CaMgHfGe2 (Cmmm)

The starting structure is that of MgY2Ge2 (P4/mbm), with Y replaced by equal parts of Ca and Hf in one ordered arrangement.

Method
Structure relaxed by PBEsol in the program GPAW. Also run on that structure: r2SCAN (GPAW). Relaxed separately: the machine-learned potential MACE-MPA-0 and PBE (VASP).

Computing times, on virtual CPUs of a shared server
Method | k-points | One run
PBEsol (GPAW) | 4×4×7 | 3 min on 2 CPUs
PBE (VASP) | 4×4×7 | not given
r2SCAN (GPAW) | 4×4×7 | 10 min on 8 CPUs
MACE-MPA-0 | n/a | under 1 s on 1 CPU
One run is the wall time to compute the 10-atom cell from scratch, at fixed geometry with those k-points, plus any analysis of its bands, orbitals and charges, which differs between methods.

The density of states is a broadened average over interpolated bands, and can be 20% or more from the value at the Fermi level itself.

Structure
data_CaMgHfGe2
_symmetry_space_group_name_H-M 'Cmmm'
_symmetry_Int_Tables_number 65
_cell_length_a 9.786
_cell_length_b 10.288
_cell_length_c 4.033
_cell_angle_alpha 90
_cell_angle_beta 90
_cell_angle_gamma 90
loop_
_atom_site_label
_atom_site_fract_x
_atom_site_fract_y
_atom_site_fract_z
Mg1 0.25 0.25 0
Ca1 0 0.3241 0.5
Ge1 0 0.1197 0
Ge2 0.3661 0 0
Hf1 0.1722 0 0.5

Stability
At 0 K, PBEsol finds no imaginary vibration at the zone centre.

Properties
Property | Method and value
Formation energy (eV/atom) | PBEsol gives −0.527, MACE-MPA-0 gives −0.471, PBE gives −0.486
Volume per atom (Å³) | PBEsol gives 20.30, MACE-MPA-0 gives 20.89, PBE gives 21.02
Bulk modulus (GPa) | PBEsol gives 79, MACE-MPA-0 gives 79
Density of states at E_F (states/eV per atom) | PBEsol gives 0.29, r2SCAN gives 0.22, PBE gives 0.29
Shear modulus (GPa) | PBEsol gives 58, MACE-MPA-0 gives 50
Highest phonon at Γ (cm⁻¹) | PBEsol gives 288, MACE-MPA-0 gives 238

It has no band gap in PBEsol.